Relaxed structures: Sc3InN4

In Sc3InN4, a fraction x of the In atoms was replaced by Al. Every composition used one cell of 16 atoms with 2 of these sites, and the atoms and the lattice relaxed.

Sc6AlInN8 (P2), relaxed in PBEsol (VASP):
{"group": "P2", "cell": {"a": 5.437, "b": 6.309, "c": 5.463, "beta": 109.35}, "sites": [["Al", "1b", 0, 0.8691, 0.5], ["In", "1a", 0, 0.125, 0], ["N", "2e", 0.244, 0.6297, 0.7481], ["N", "2e", 0.2458, 0.87, 0.2638], ["N", "2e", 0.2512, 0.1169, 0.7378], ["N", "2e", 0.2571, 0.3835, 0.2548], ["Sc", "1a", 0, 0.6289, 0], ["Sc", "1b", 0, 0.3744, 0.5], ["Sc", "1c", 0.5, 0.3776, 0], ["Sc", "1c", 0.5, 0.8754, 0], ["Sc", "1d", 0.5, 0.1224, 0.5], ["Sc", "1d", 0.5, 0.627, 0.5]]}

Sc3AlN4 (P2/c), relaxed in r2SCAN (VASP):
{"group": "P2/c", "cell": {"a": 5.388, "b": 6.248, "c": 5.397, "beta": 109.31}, "sites": [["Al", "2e", 0, 0.1206, 0.25], ["N", "4g", 0.2349, 0.1165, 0.0023], ["N", "4g", 0.2462, 0.3687, 0.4937], ["Sc", "2e", 0, 0.3717, 0.75], ["Sc", "2f", 0.5, 0.1229, 0.75], ["Sc", "2f", 0.5, 0.3721, 0.25]]}
